Relaxed structures: CrFeSb2

Films of CrFeSb2 with (10-10) faces were cut to different thicknesses. Each has the bulk's composition, and bare surfaces. The in-plane lattice was held at the bulk's, and all atoms relaxed.

The (10-10) surface of CrFeSb2 (P-3m1), 3.4 Å film, spin-polarized, relaxed in PBEsol (VASP):
4
Lattice="3.9381 0 0 0 5.287 0 0 0 15.2746" pbc="T T F"
Sb 0 1.18 6.532
Fe 1.969 0 7.637
Cr 1.969 2.644 7.637
Sb 0 4.107 8.743

The (10-10) surface of CrFeSb2 (P-3m1), 6.8 Å film, spin-polarized, relaxed in PBEsol (VASP):
8
Lattice="3.9381 0 0 0 5.287 0 0 0 18.6864" pbc="T T F"
Sb 0 1.019 6.559
Cr 1.969 2.566 7.554
Fe 1.969 0.032 7.82
Sb 0 3.928 8.701
Sb 1.969 1.359 9.985
Fe 0 5.255 10.867
Cr 0 2.721 11.132
Sb 1.969 4.268 12.127

The (10-10) surface of CrFeSb2 (P-3m1), 10.2 Å film, spin-polarized, relaxed in PBEsol (VASP):
12
Lattice="3.9381 0 0 0 5.287 0 0 0 22.0983" pbc="T T F"
Sb 0 1.192 6.519
Fe 1.969 0.05 7.617
Cr 1.969 2.615 7.656
Sb 0 4.074 8.763
Sb 1.969 1.202 9.925
Fe 0 0 11.049
Cr 0 2.644 11.049
Sb 1.969 4.085 12.173
Sb 0 1.213 13.336
Cr 1.969 2.672 14.442
Fe 1.969 5.237 14.481
Sb 0 4.095 15.579

The (10-10) surface of CrFeSb2 (P-3m1), 13.6 Å film, spin-polarized, relaxed in PBEsol (VASP):
16
Lattice="3.9381 0 0 0 5.287 0 0 0 25.5102" pbc="T T F"
Sb 0 1.205 6.519
Fe 1.969 0.055 7.616
Cr 1.969 2.609 7.667
Sb 0 4.076 8.752
Sb 1.969 1.202 9.936
Cr 0 2.66 11.05
Fe 0 5.279 11.042
Sb 1.969 4.086 12.2
Sb 0 1.201 13.31
Fe 1.969 0.008 14.468
Cr 1.969 2.627 14.461
Sb 0 4.085 15.574
Sb 1.969 1.211 16.758
Cr 0 2.678 17.843
Fe 0 5.232 17.894
Sb 1.969 4.082 18.991
